Relaxed structures: SrCaSi4

In SrCaSi4, every Sr atom was replaced by Ba or La. Each began in the structure of SrCaSi4, and the atoms and the lattice relaxed within its symmetry.

SrCaSi4 (I-4m2), relaxed in SOGGA (VASP):
{"group": "I-4m2", "cell": {"a": 4.281, "c": 13.583}, "sites": [["Ca", "2d", 0, 0.5, 0.75], ["Si", "4e", 0, 0, 0.4143], ["Si", "4f", 0, 0.5, 0.1662], ["Sr", "2a", 0, 0, 0]]}

SrCaSi4 (I-4m2), relaxed in LDA (GPAW):
{"group": "I-4m2", "cell": {"a": 4.266, "c": 13.504}, "sites": [["Ca", "2d", 0, 0.5, 0.75], ["Si", "4e", 0, 0, 0.4141], ["Si", "4f", 0, 0.5, 0.1662], ["Sr", "2a", 0, 0, 0]]}

SrCaSi4 (I-4m2), relaxed in r2SCAN+SOC (our DFT code):
{"group": "I-4m2", "cell": {"a": 4.357, "c": 13.65}, "sites": [["Ca", "2d", 0, 0.5, 0.75], ["Si", "4e", 0, 0, 0.4143], ["Si", "4f", 0, 0.5, 0.1665], ["Sr", "2a", 0, 0, 0]]}

BaCaSi4 (I-4m2), relaxed in PBEsol (our DFT code):
{"group": "I-4m2", "cell": {"a": 4.409, "c": 13.736}, "sites": [["Ba", "2a", 0, 0, 0], ["Ca", "2d", 0, 0.5, 0.75], ["Si", "4e", 0, 0, 0.4129], ["Si", "4f", 0, 0.5, 0.1672]]}

BaCaSi4 (I-4m2), relaxed in SOGGA (VASP):
{"group": "I-4m2", "cell": {"a": 4.379, "c": 13.718}, "sites": [["Ba", "2a", 0, 0, 0], ["Ca", "2d", 0, 0.5, 0.75], ["Si", "4e", 0, 0, 0.4131], ["Si", "4f", 0, 0.5, 0.1672]]}

BaCaSi4 (I-4m2), relaxed in LDA (GPAW):
{"group": "I-4m2", "cell": {"a": 4.379, "c": 13.663}, "sites": [["Ba", "2a", 0, 0, 0], ["Ca", "2d", 0, 0.5, 0.75], ["Si", "4e", 0, 0, 0.4128], ["Si", "4f", 0, 0.5, 0.1674]]}

BaCaSi4 (I-4m2), relaxed in r2SCAN+SOC (our DFT code):
{"group": "I-4m2", "cell": {"a": 4.477, "c": 13.826}, "sites": [["Ba", "2a", 0, 0, 0], ["Ca", "2d", 0, 0.5, 0.75], ["Si", "4e", 0, 0, 0.4131], ["Si", "4f", 0, 0.5, 0.1679]]}

LaCaSi4 (I-4m2), relaxed in r2SCAN (our DFT code):
{"group": "I-4m2", "cell": {"a": 4.385, "c": 13.388}, "sites": [["Ca", "2d", 0, 0.5, 0.75], ["La", "2a", 0, 0, 0], ["Si", "4e", 0, 0, 0.4136], ["Si", "4f", 0, 0.5, 0.1639]]}

LaCaSi4 (I-4m2), relaxed in PBEsol (our DFT code):
{"group": "I-4m2", "cell": {"a": 4.312, "c": 13.382}, "sites": [["Ca", "2d", 0, 0.5, 0.75], ["La", "2a", 0, 0, 0], ["Si", "4e", 0, 0, 0.4138], ["Si", "4f", 0, 0.5, 0.164]]}

LaCaSi4 (I-4m2), relaxed in SOGGA (VASP):
{"group": "I-4m2", "cell": {"a": 4.279, "c": 13.403}, "sites": [["Ca", "2d", 0, 0.5, 0.75], ["La", "2a", 0, 0, 0], ["Si", "4e", 0, 0, 0.4141], ["Si", "4f", 0, 0.5, 0.1643]]}

LaCaSi4 (I-4m2), relaxed in LDA (GPAW):
{"group": "I-4m2", "cell": {"a": 4.276, "c": 13.317}, "sites": [["Ca", "2d", 0, 0.5, 0.75], ["La", "2a", 0, 0, 0], ["Si", "4e", 0, 0, 0.4138], ["Si", "4f", 0, 0.5, 0.1642]]}

LaCaSi4 (I-4m2), relaxed in r2SCAN+SOC (our DFT code):
{"group": "I-4m2", "cell": {"a": 4.383, "c": 13.391}, "sites": [["Ca", "2d", 0, 0.5, 0.75], ["La", "2a", 0, 0, 0], ["Si", "4e", 0, 0, 0.4137], ["Si", "4f", 0, 0.5, 0.1639]]}

LaCaSi4 (I-4m2), held on the lattice of SrCaSi4, relaxed in r2SCAN (our DFT code):
{"group": "I-4m2", "cell": {"a": 4.357, "c": 13.652}, "sites": [["Ca", "2d", 0, 0.5, 0.75], ["La", "2a", 0, 0, 0], ["Si", "4e", 0, 0, 0.4148], ["Si", "4f", 0, 0.5, 0.1648]]}

LaCaSi4 (I-4m2), held on the lattice of SrCaSi4, relaxed in PBEsol (our DFT code):
{"group": "I-4m2", "cell": {"a": 4.305, "c": 13.582}, "sites": [["Ca", "2d", 0, 0.5, 0.75], ["La", "2a", 0, 0, 0], ["Si", "4e", 0, 0, 0.4146], ["Si", "4f", 0, 0.5, 0.1645]]}

LaCaSi4 (I-4m2), held on the lattice of SrCaSi4, relaxed in SOGGA (VASP):
{"group": "I-4m2", "cell": {"a": 4.281, "c": 13.583}, "sites": [["Ca", "2d", 0, 0.5, 0.75], ["La", "2a", 0, 0, 0], ["Si", "4e", 0, 0, 0.4148], ["Si", "4f", 0, 0.5, 0.1647]]}

LaCaSi4 (I-4m2), held on the lattice of SrCaSi4, relaxed in LDA (GPAW):
{"group": "I-4m2", "cell": {"a": 4.266, "c": 13.503}, "sites": [["Ca", "2d", 0, 0.5, 0.75], ["La", "2a", 0, 0, 0], ["Si", "4e", 0, 0, 0.4146], ["Si", "4f", 0, 0.5, 0.1648]]}

LaCaSi4 (I-4m2), held on the lattice of SrCaSi4, relaxed in r2SCAN+SOC (our DFT code):
{"group": "I-4m2", "cell": {"a": 4.358, "c": 13.649}, "sites": [["Ca", "2d", 0, 0.5, 0.75], ["La", "2a", 0, 0, 0], ["Si", "4e", 0, 0, 0.4148], ["Si", "4f", 0, 0.5, 0.1647]]}
